Relaxed structures: HAsTe3

In HAsTe3, every As atom was replaced by P or Sb. Each began in the structure of HAsTe3, and the atoms and the lattice relaxed within its symmetry.

HAsTe3 (R-3), unstable to distortion according to a learned potential, relaxed in PBEsol (VASP):
{"group": "R-3", "cell": {"a": 7.128, "c": 15.495}, "sites": [["As", "6c", 0, 0, 0.3321], ["H", "6c", 0, 0, 0.08], ["Te", "18f", 0.0095, 0.3149, 0.1002]]}

HSbTe3 (R-3), held on the lattice of HAsTe3, relaxed in PBEsol (VASP):
{"group": "R-3", "cell": {"a": 7.128, "c": 15.495}, "sites": [["H", "6c", 0, 0, 0.0798], ["Sb", "6c", 0, 0, 0.3272], ["Te", "18f", 0.0173, 0.307, 0.1029]]}
